Relaxed structures: Lu2ScSn3O6

In Lu2ScSn3O6, every Sc atom was replaced by Al or In. Each began in the structure of Lu2ScSn3O6, and the atoms and the lattice relaxed within its symmetry.

Lu2ScSn3O6 (C2/m), relaxed in PBEsol:
{"group": "C2/m", "cell": {"a": 5.706, "b": 9.874, "c": 6.995, "beta": 105.8}, "sites": [["Lu", "4g", 0, 0.3333, 0], ["O", "4i", 0.1251, 0.5, 0.8408], ["O", "8j", 0.1078, 0.1608, 0.8409], ["Sc", "2a", 0, 0, 0], ["Sn", "2d", 0, 0.5, 0.5], ["Sn", "4h", 0, 0.1636, 0.5]]}

Lu2ScSn3O6 (C2/m), relaxed in HISS:
{"group": "C2/m", "cell": {"a": 5.723, "b": 9.908, "c": 6.982, "beta": 105.88}, "sites": [["Lu", "4g", 0, 0.3333, 0], ["O", "4i", 0.1255, 0.5, 0.8399], ["O", "8j", 0.1071, 0.1602, 0.8401], ["Sc", "2a", 0, 0, 0], ["Sn", "2d", 0, 0.5, 0.5], ["Sn", "4h", 0, 0.1626, 0.5]]}

Lu2AlSn3O6 (C2/m), relaxed in r2SCAN:
{"group": "C2/m", "cell": {"a": 5.587, "b": 9.678, "c": 6.917, "beta": 105.77}, "sites": [["Al", "2a", 0, 0, 0], ["Lu", "4g", 0, 0.3333, 0], ["O", "4i", 0.1485, 0.5, 0.8444], ["O", "8j", 0.0971, 0.1491, 0.8449], ["Sn", "2d", 0, 0.5, 0.5], ["Sn", "4h", 0, 0.1597, 0.5]]}

Lu2AlSn3O6 (C2/m), relaxed in HISS:
{"group": "C2/m", "cell": {"a": 5.573, "b": 9.658, "c": 6.887, "beta": 105.76}, "sites": [["Al", "2a", 0, 0, 0], ["Lu", "4g", 0, 0.3333, 0], ["O", "4i", 0.1485, 0.5, 0.8434], ["O", "8j", 0.0967, 0.1487, 0.8442], ["Sn", "2d", 0, 0.5, 0.5], ["Sn", "4h", 0, 0.1589, 0.5]]}

Lu2AlSn3O6 (C2/m), relaxed in HSE06:
{"group": "C2/m", "cell": {"a": 5.596, "b": 9.693, "c": 6.914, "beta": 105.78}, "sites": [["Al", "2a", 0, 0, 0], ["Lu", "4g", 0, 0.3333, 0], ["O", "4i", 0.1485, 0.5, 0.8439], ["O", "8j", 0.0969, 0.1489, 0.8446], ["Sn", "2d", 0, 0.5, 0.5], ["Sn", "4h", 0, 0.1592, 0.5]]}

Lu2InSn3O6 (C2/m), relaxed in HISS:
{"group": "C2/m", "cell": {"a": 5.758, "b": 9.968, "c": 7.025, "beta": 105.88}, "sites": [["In", "2a", 0, 0, 0], ["Lu", "4g", 0, 0.3333, 0], ["O", "4i", 0.118, 0.5, 0.8376], ["O", "8j", 0.1097, 0.1637, 0.8378], ["Sn", "2d", 0, 0.5, 0.5], ["Sn", "4h", 0, 0.163, 0.5]]}

Lu2InSn3O6 (C2/m), relaxed in HSE06:
{"group": "C2/m", "cell": {"a": 5.785, "b": 10.013, "c": 7.057, "beta": 105.88}, "sites": [["In", "2a", 0, 0, 0], ["Lu", "4g", 0, 0.3333, 0], ["O", "4i", 0.1168, 0.5, 0.8378], ["O", "8j", 0.1104, 0.1643, 0.8379], ["Sn", "2d", 0, 0.5, 0.5], ["Sn", "4h", 0, 0.1632, 0.5]]}

Lu2AlSn3O6 (C2/m), held on the lattice of Lu2ScSn3O6, relaxed in PBEsol:
{"group": "C2/m", "cell": {"a": 5.706, "b": 9.874, "c": 6.995, "beta": 105.8}, "sites": [["Al", "2a", 0, 0, 0], ["Lu", "4g", 0, 0.3333, 0], ["O", "4i", 0.1473, 0.5, 0.8472], ["O", "8j", 0.0996, 0.1501, 0.8479], ["Sn", "2d", 0, 0.5, 0.5], ["Sn", "4h", 0, 0.1586, 0.5]]}

Lu2AlSn3O6 (C2/m), held on the lattice of Lu2ScSn3O6, relaxed in r2SCAN:
{"group": "C2/m", "cell": {"a": 5.728, "b": 9.914, "c": 7.011, "beta": 105.83}, "sites": [["Al", "2a", 0, 0, 0], ["Lu", "4g", 0, 0.3333, 0], ["O", "4i", 0.1478, 0.5, 0.8469], ["O", "8j", 0.0992, 0.1495, 0.848], ["Sn", "2d", 0, 0.5, 0.5], ["Sn", "4h", 0, 0.1578, 0.5]]}

Lu2AlSn3O6 (C2/m), held on the lattice of Lu2ScSn3O6, relaxed in HISS:
{"group": "C2/m", "cell": {"a": 5.724, "b": 9.908, "c": 6.982, "beta": 105.89}, "sites": [["Al", "2a", 0, 0, 0], ["Lu", "4g", 0, 0.3332, 0], ["O", "4i", 0.1474, 0.5, 0.8458], ["O", "8j", 0.0987, 0.149, 0.8472], ["Sn", "2d", 0, 0.5, 0.5], ["Sn", "4h", 0, 0.1569, 0.5]]}

Lu2AlSn3O6 (C2/m), held on the lattice of Lu2ScSn3O6, relaxed in HSE06:
{"group": "C2/m", "cell": {"a": 5.742, "b": 9.937, "c": 7.007, "beta": 105.88}, "sites": [["Al", "2a", 0, 0, 0], ["Lu", "4g", 0, 0.3333, 0], ["O", "4i", 0.1476, 0.5, 0.8464], ["O", "8j", 0.099, 0.1493, 0.8476], ["Sn", "2d", 0, 0.5, 0.5], ["Sn", "4h", 0, 0.1573, 0.5]]}
